Orthorhombic Cd2MgSeTe2 from first principles

This crystal was built from Cd2ZnSeTe2 (Imm2; itself made from CdTe by substitution) by replacing Zn by Mg.

r2SCAN: meta-GGA DFT (our DFT code), gave the structure
HSE06: hybrid DFT (our DFT code), at the r2SCAN geometry
PBEsol: plane-wave DFT (our DFT code), relaxed for itself

Computing times, on virtual CPUs of a shared AMD EPYC server
Method | k-points | One run
r2SCAN (our DFT code) | 5×5×5 | 73 s on 1 CPU
PBEsol (our DFT code) | 5×5×5 | 38 s on 1 CPU
MN15-L (VASP) | 5×5×5 | not given
r2SCAN+D4+SOC (our DFT code) | 5×5×5 | 60 s on 2 CPUs
HISS+SOC (our DFT code) | 3×3×3 | 5.2 min on 2 CPUs
HSE06 (our DFT code) | 3×3×3 | 61 s on 1 CPU
One run is the wall time to compute the 6-atom cell from scratch, at fixed geometry with those k-points, plus any analysis of its bands, orbitals and charges, which differs between methods.

Spin-orbit coupling is left out of the properties listed below, though the crystal holds Te. For the thermal conductivity, force constants were fitted to randomly displaced supercells, with k-meshes of their own, for the phonons' Boltzmann equation with three-phonon, four-phonon and isotope scattering. The crystal is perfect, ordered and at its 0 K volume, and conduction and scattering by electrons are left out. With r2SCAN or PBEsol, half of about 90 measured crystals came within a fifth and nine in ten within a factor of 2, not counting the softest and most anharmonic, for which no value is given. A random alloy can conduct several times less than an ordered one, and tens of times less if its masses differ widely. A learned potential lacks long-range dipole forces, and is typically 10 to 25% from DFT.

Property | Method and value
Band gap (eV) | r2SCAN gives 1.48, HSE06 gives 1.83, PBEsol gives 0.95
Formation energy (eV/atom) | r2SCAN gives −0.815, PBEsol gives −0.610
Volume per atom (Å³) | r2SCAN gives 32.28, PBEsol gives 31.54
Mean lattice thermal conductivity at 300 K (W/(m K)) | r2SCAN gives 4.45

In r2SCAN the gap is direct; the valence edge is mainly Te p.

At 0 K, r2SCAN finds no imaginary vibration at the zone centre.

Orthorhombic, Imm2 (No. 44), with a = 4.521 Å, b = 4.531 Å, c = 18.909 Å
Mg 2a (0, 0, 0.0097)
Se 2b (1/2, 0, 0.0791)
Cd 2a (0, 0, 0.3349), 2a (0, 0, 0.6567)
Te 2b (0, 1/2, 0.2455), 2b (1/2, 0, 0.4241)